Relaxed structures: TaS2

In TaS2, every S atom was replaced by Se or Te. Each began in the structure of TaS2, and the atoms and the lattice relaxed within its symmetry.

TaTe2 (P63/mmc), relaxed in PBE+D3(BJ) (GPAW):
{"group": "P6_3/mmc", "cell": {"a": 3.617, "c": 13.549}, "sites": [["Ta", "2d", "1/3", "2/3", 0.75], ["Te", "4f", "1/3", "2/3", 0.114]]}

TaSe2 (P63/mmc), held on the lattice of TaS2, relaxed in PBE+D3(BJ) (GPAW):
{"group": "P6_3/mmc", "cell": {"a": 3.301, "c": 12.022}, "sites": [["Se", "4f", "1/3", "2/3", 0.1084], ["Ta", "2d", "1/3", "2/3", 0.75]]}
